Magnetic moments of Mn9Ag2CuO16 (C222)

The starting structure is that of Co9Cu3O16 (C222), with Co replaced by Mn, and the Cu on one of its sites replaced by Ag.

Method
VASP relaxed the atoms and the lattice in PBE+U, with PBE PAW potentials (O, Mn_pv, Cu, Ag), a 520 eV cutoff, Gaussian smearing of 0.05 eV, U = 3.9 eV on Mn d and 4×4×3 k-points along the computed cell's own vectors. r2SCAN was run once at that geometry, with no U, from the same starting spins. The spins are collinear and spin–orbit coupling is left out, so no moment has an orbital part. An atom's moment is the part within a sphere round it, so the atoms' moments needn't add up to the cell's. In a test, such moments on V to Ni lay typically 0.2 to 0.4 μB from measured ordered moments. In a test, a search of spin orders like the one below ended with antiparallel spins for three in four known antiferromagnets, and with parallel ones for seven in eight ferromagnets.

Computing times, on virtual CPUs of a shared Intel Xeon server
Method | k-points | Work | Runs | Total CPU time
PBE+U (VASP) | 4×4×3 | 1 cell of 28 atoms, relaxed | 6 | 15 h
r2SCAN (VASP) | 4×4×3 | 1 cell of 28 atoms, fixed geometry | 1 | 1.9 h
A total includes any relaxation, mostly from another method's geometry, and further runs for band edges, spin states, other properties or references, whose cells and meshes can differ.

In a metal, r2SCAN tends to overstate moments. The PBE+U formation energy is against the pure elements, each relaxed by the same method but with no U on Mn. It includes the fitted corrections of Wang et al. (2021) that the Materials Project uses: −0.687 eV for each O and −1.668 eV for each Mn. In a test on known compounds, such values lay typically 0.05 eV per atom from measured enthalpies, and over 0.18 in one case of ten. It doesn't show whether the crystal is stable against other compounds.

Structure
The crystal is orthorhombic (C222). Its 28-atom cell in JSON:
{"lattice_angstrom": [[4.2244, -4.648, 0.0], [4.2244, 4.648, 0.0], [0.0, 0.0, 8.4261]], "species": ["O", "O", "O", "O", "O", "O", "O", "O", "O", "O", "O", "O", "O", "O", "O", "O", "Mn", "Mn", "Mn", "Mn", "Mn", "Mn", "Mn", "Mn", "Mn", "Cu", "Ag", "Ag"], "fractional": [[0.2732, 0.002, 0.8644], [0.7268, 0.998, 0.8644], [0.7116, 0.4993, 0.8932], [0.2884, 0.5007, 0.8932], [0.5007, 0.2884, 0.1068], [0.4993, 0.7116, 0.1068], [0.002, 0.2732, 0.1356], [0.998, 0.7268, 0.1356], [0.7745, 0.5063, 0.3586], [0.2255, 0.4937, 0.3586], [0.786, 0.0021, 0.3944], [0.214, 0.9979, 0.3944], [0.9979, 0.214, 0.6056], [0.0021, 0.786, 0.6056], [0.5063, 0.7745, 0.6414], [0.4937, 0.2255, 0.6414], [0.5023, 0.7507, 0.877], [0.4977, 0.2493, 0.877], [0.7507, 0.5023, 0.123], [0.2493, 0.4977, 0.123], [0.0005, 0.2468, 0.3728], [0.9995, 0.7532, 0.3728], [0.5, 0.5, 0.5], [0.7532, 0.9995, 0.6272], [0.2468, 0.0005, 0.6272], [0.0, 0.0, 0.0], [0.0, 0.5, 0.7506], [0.5, 0.0, 0.2494]]}

Spin moments in μB, in the same order of atoms:
PBE+U: −0.12 −0.12 −0.14 −0.14 −0.14 −0.14 −0.12 −0.12 −0.05 −0.05 −0.13 −0.13 −0.13 −0.13 −0.05 −0.05 3.86 3.86 3.86 3.86 3.91 3.91 4.57 3.91 3.91 −0.44 −0.19 −0.19
r2SCAN: −0.05 −0.05 −0.05 −0.05 −0.05 −0.05 −0.05 −0.05 0.02 0.02 −0.04 −0.04 −0.04 −0.04 0.02 0.02 3.65 3.65 3.65 3.65 3.71 3.71 4.45 3.71 3.71 −0.36 −0.11 −0.11

Results
Property | Method and value
Net spin moment of the 28-atom cell | PBE+U gives 34.00 μB, r2SCAN gives 34.00 μB
Formation energy | PBE+U gives −1.692 eV/atom
Volume | PBE+U gives 11.82 Å³ per atom

In PBE+U the state given has antiparallel spins that don't cancel, and no gap or one of under 0.1 eV. Its spins started with sizes of 5 μB on Mn and 1 μB on Cu. The crystal was first relaxed from a start with parallel spins, and two other patterns of signs were then tried at that geometry. The first state is the one given. The nearest other had antiparallel spins that don't cancel, with a net moment of 24.00 μB for this cell, and lay 5 meV per atom of Cu or Mn above it. So small a difference leaves the true order open. The relaxation kept the symmetry of the atoms and their starting spins. Any distortions of under 0.02 Å were then averaged out.